Relaxed structures: TiRuIr2O8

One point defect at a time was put into TiRuIr2O8: Ir vacancy (site 1 of 2); Ru-on-Ir antisite (site 1 of 2); Ru-on-Ir antisite (site 2 of 2). The perfect cell has 24 atoms. Its lattice was held, and the atoms relaxed.

A neutral Ir vacancy (site 1 of 2) in TiRuIr2O8 (Pmmm), 24-atom cell, spin-polarized, relaxed in PBE:
{"group": "Cmmm", "cell": {"a": 6.236, "b": 12.898, "c": 6.447}, "sites": [["Ir", "2a", 0, 0, 0], ["Ir", "4e", 0.25, 0.25, 0], ["O", "4k", 0, 0, 0.3067], ["O", "4l", 0, 0.5, 0.3118], ["O", "8n", 0, 0.2583, 0.1944], ["O", "8p", 0.2195, 0.1036, 0], ["O", "8q", 0.2471, 0.1565, 0.5], ["Ru", "4j", 0, 0.2514, 0.5], ["Ti", "4h", 0.2252, 0.5, 0.5]]}

A neutral Ru-on-Ir antisite (site 1 of 2) in TiRuIr2O8 (Pmmm), 24-atom cell, relaxed in PBE:
{"group": "Cmmm", "cell": {"a": 6.236, "b": 12.898, "c": 6.447}, "sites": [["Ir", "2a", 0, 0, 0], ["Ir", "4e", 0.25, 0.25, 0], ["O", "4k", 0, 0, 0.3086], ["O", "4l", 0, 0.5, 0.3075], ["O", "8n", 0, 0.2499, 0.1961], ["O", "8p", 0.2486, 0.4038, 0], ["O", "8q", 0.2494, 0.3466, 0.5], ["Ru", "2b", 0, 0.5, 0], ["Ru", "4j", 0, 0.2498, 0.5], ["Ti", "4h", 0.2488, 0.5, 0.5]]}

A neutral Ru-on-Ir antisite (site 2 of 2) in TiRuIr2O8 (Pmmm), 24-atom cell, spin-polarized, relaxed in PBE:
{"group": "Cmmm", "cell": {"a": 6.236, "b": 12.898, "c": 6.447}, "sites": [["Ir", "2b", 0, 0.5, 0], ["Ir", "4e", 0.25, 0.25, 0], ["O", "4i", 0, 0.1529, 0], ["O", "4i", 0, 0.3466, 0], ["O", "4j", 0, 0.0949, 0.5], ["O", "4j", 0, 0.402, 0.5], ["O", "8m", 0.25, 0.25, 0.3081], ["O", "8o", 0.2495, 0, 0.1955], ["Ru", "2a", 0, 0, 0], ["Ru", "4h", 0.248, 0.5, 0.5], ["Ti", "4j", 0, 0.2494, 0.5]]}
